Relaxed structures: In2Al3As4Sb

Films of In2Al3As4Sb with (11-20) faces were cut to different thicknesses. Each has the bulk's composition, and bare surfaces. Indices refer to the conventional cell of the ordered crystal (R3m). The in-plane lattice was held at the bulk's, and all atoms relaxed.

In2Al3As4Sb (R3m), relaxed in PBEsol (VASP):
{"group": "R3m", "cell": {"a": 4.202, "c": 51.383}, "sites": [["Al", "3a", 0, 0, 0.0046], ["Al", "3a", 0, 0, 0.1983], ["Al", "3a", 0, 0, 0.4002], ["As", "3a", 0, 0, 0.0526], ["As", "3a", 0, 0, 0.246], ["As", "3a", 0, 0, 0.4478], ["As", "3a", 0, 0, 0.8509], ["In", "3a", 0, 0, 0.5978], ["In", "3a", 0, 0, 0.7996], ["Sb", "3a", 0, 0, 0.6523]]}

The (11-20) surface of In2Al3As4Sb (R3m), 4.2 Å film, relaxed in PBEsol (VASP):
20
Lattice="17.2985 0.0001 0 -1.0206 7.2055 0 0 0 15.1009" pbc="T T F"
Sb 16.228 1.34 6.063
As 11.906 5.454 6.174
As 4.805 6.979 6.174
As 9.063 2.692 6.378
As 1.943 4.209 6.403
In 13.803 0.483 7.224
In 6.726 1.954 7.296
Al -0.198 3.512 7.334
Al 9.815 4.845 7.273
Al 2.719 6.361 7.277
Al 10.325 1.242 7.828
Al 3.229 2.758 7.824
In 6.216 5.557 7.804
Al -0.709 7.115 7.767
In 13.293 4.086 7.877
As 2.453 0.606 8.698
As 8.553 6.295 8.723
As 12.416 1.851 8.927
As 5.315 3.376 8.926
Sb 15.717 4.943 9.038

The (11-20) surface of In2Al3As4Sb (R3m), 6.3 Å film, relaxed in PBEsol (VASP):
30
Lattice="17.2985 0.0001 0 -1.0206 7.2055 0 0 0 17.2018" pbc="T T F"
Sb 16.491 1.071 6.12
As 11.987 5.31 6.182
As 4.982 6.755 6.191
As 9.247 2.544 6.383
As 2.149 4.017 6.402
In 13.805 0.519 6.804
In 6.738 1.964 6.85
Al -0.167 3.501 6.922
Al 9.746 4.862 7.007
Al 2.731 6.322 7.006
Al 0.024 0.338 8.601
As 2.52 0.57 8.601
Al 9.956 1.641 8.601
As 12.432 1.883 8.601
Al 2.879 3.093 8.601
As 5.341 3.344 8.601
In 12.831 4.498 8.601
Sb 15.656 4.936 8.601
In 5.869 5.929 8.601
As 8.528 6.322 8.601
Al 9.746 4.862 10.195
Al 2.731 6.322 10.195
Al -0.167 3.501 10.279
In 13.805 0.519 10.397
In 6.738 1.964 10.352
As 9.247 2.544 10.819
As 2.149 4.017 10.8
As 11.987 5.31 11.02
As 4.982 6.755 11.011
Sb 16.491 1.071 11.082

The (11-20) surface of In2Al3As4Sb (R3m), 8.4 Å film, relaxed in PBEsol (VASP):
40
Lattice="17.2985 0.0001 0 -1.0206 7.2055 0 0 0 19.3027" pbc="T T F"
Sb 16.446 1.091 5.998
As 12.003 5.303 6.137
As 4.961 6.782 6.139
As 9.211 2.549 6.422
As 2.181 4.009 6.445
In 13.842 0.459 6.921
In 6.739 1.916 7.013
Al -0.106 3.415 7.017
Al 9.832 4.816 7.131
Al 2.789 6.289 7.136
Al 0.072 0.231 8.363
In 12.998 4.394 8.416
In 5.99 5.848 8.398
Al 10.007 1.553 8.529
Al 2.938 3.012 8.565
As 2.527 0.519 8.657
As 12.458 1.833 8.662
As 5.379 3.316 8.723
Sb 15.771 4.859 8.69
As 8.603 6.261 8.679
Sb 16.281 1.256 10.612
As 9.113 2.658 10.624
As 2.016 4.122 10.645
As 11.948 5.435 10.641
As 4.869 6.918 10.58
Al 2.428 6.615 10.738
Al 9.497 5.156 10.774
In 13.508 0.792 10.886
In 6.5 2.245 10.905
Al -0.439 3.833 10.94
Al 10.342 1.213 12.171
Al 3.3 2.686 12.167
In 6.229 5.519 12.289
Al -0.616 7.018 12.285
In 13.332 4.062 12.382
As 2.691 0.406 12.858
As 8.701 6.151 12.88
As 12.514 1.7 13.166
As 5.471 3.179 13.163
Sb 15.936 4.694 13.305
